Magnetic moments of PrHoNi2P4 (Immm)

The starting structure is that of HoPtGe2 (C2/m), with the Ho on one of its sites replaced by Pr, Pt replaced by Ni, and Ge replaced by P.

Method
VASP relaxed the atoms and the lattice in PBE, with PBE PAW potentials (P, Ni_pv, Pr_3, Ho_3), a 520 eV cutoff, Gaussian smearing of 0.1 eV and 4×4×7 k-points along the computed cell's own vectors. The spins are collinear and spin–orbit coupling is left out, so no moment has an orbital part. An atom's moment is the part within a sphere round it, so the atoms' moments needn't add up to the cell's.

Computing times, on virtual CPUs of a shared Intel Xeon server
Method | k-points | Work | Runs | Total CPU time
PBE (VASP) | 4×4×7 | 1 cell of 16 atoms, relaxed | 12 | 6.2 h
A total includes any relaxation, mostly from another method's geometry, and further runs for band edges, spin states, other properties or references, whose cells and meshes can differ.

The atoms moved far, or the cell changed much in shape, as it relaxed. So its bonds may not be those of the starting structure. The 4f electrons of Pr are frozen in the core, as in Pr³⁺, so no computed moment includes theirs. By Hund's rules the free ion has 3.2 μB, from spin and orbit together, and a crystal's field can lower that. The 4f electrons of Ho are frozen in the core, as in Ho³⁺, so no computed moment includes theirs. By Hund's rules the free ion has 10 μB, from spin and orbit together, and a crystal's field can lower that. The PBE formation energy is against the pure elements, each relaxed by the same method, and has no fitted corrections. In a test on known compounds, such values lay typically 0.05 eV per atom from measured enthalpies, and over 0.18 in one case of ten. It doesn't show whether the crystal is stable against other compounds.

Results
Net spin moment of the 16-atom cell, without the 4f electrons of Pr and Ho: PBE gives 0.00 μB
Formation energy: PBE gives −0.954 eV/atom
Volume: PBE gives 17.22 Å³ per atom

In PBE the state given has no atom with a moment of 0.1 μB or more, and no gap or one of under 0.1 eV. Its spins started with sizes of 1.5 μB on Ni. The crystal was first relaxed from a start with parallel spins, and two other patterns of signs were then tried at that geometry. Both ended with much the same moments as the first. An order that wasn't tried may lie lower. The relaxation kept the symmetry of the atoms and their starting spins. Any distortions of under 0.02 Å were then averaged out. The crystal started in the space group C2/m and ended in Immm.

Structure
The crystal is orthorhombic (Immm). Its 16-atom cell in POSCAR format:
PrHoNi2P4
1.0
9.2172 -3.9045 0.4032
9.2172 3.9045 0.4032
-0.9961 0 3.784
P Ni Pr Ho
8 4 2 2
Direct
0.9748 0.6892 0.332
0.9418 0.9418 0.9418
0.3108 0.0252 0.668
0.0252 0.3108 0.668
0.6892 0.9748 0.332
0.4202 0.4202 0.9202
0.0582 0.0582 0.0582
0.5798 0.5798 0.0798
0.8884 0.3584 0.1234
0.1116 0.6416 0.8766
0.3584 0.8884 0.1234
0.6416 0.1116 0.8766
0.7171 0.7171 0.7171
0.2829 0.2829 0.2829
0.2762 0.7238 0.5
0.7238 0.2762 0.5

Spin moments in μB, without the 4f electrons of Pr and Ho, in the same order of atoms:
PBE: 0.00 0.00 0.00 0.00 0.00 0.00 0.00 0.00 0.00 0.00 0.00 0.00 0.00 0.00 0.00 0.00